Relaxed structures: YAu2Zn5

In YAu2Zn5, a fraction x of the Au atoms was replaced by Pd. Every composition used one cell of 16 atoms with 4 of these sites, and the atoms and the lattice relaxed.

YAu2Zn5 (C2/m), relaxed in PBEsol (GPAW):
{"group": "C2/m", "cell": {"a": 10.732, "b": 7.536, "c": 3.625, "beta": 109.64}, "sites": [["Au", "4i", 0.24, 0, 0.7407], ["Y", "2a", 0, 0, 0], ["Zn", "2b", 0, 0.5, 0], ["Zn", "8j", 0.13, 0.3062, 0.6296]]}

YPd2Zn5 (C2/m), relaxed in PBEsol (GPAW):
{"group": "C2/m", "cell": {"a": 10.454, "b": 7.377, "c": 3.671, "beta": 110.49}, "sites": [["Pd", "4i", 0.2417, 0, 0.7429], ["Y", "2a", 0, 0, 0], ["Zn", "2b", 0, 0.5, 0], ["Zn", "8j", 0.1381, 0.3089, 0.6373]]}
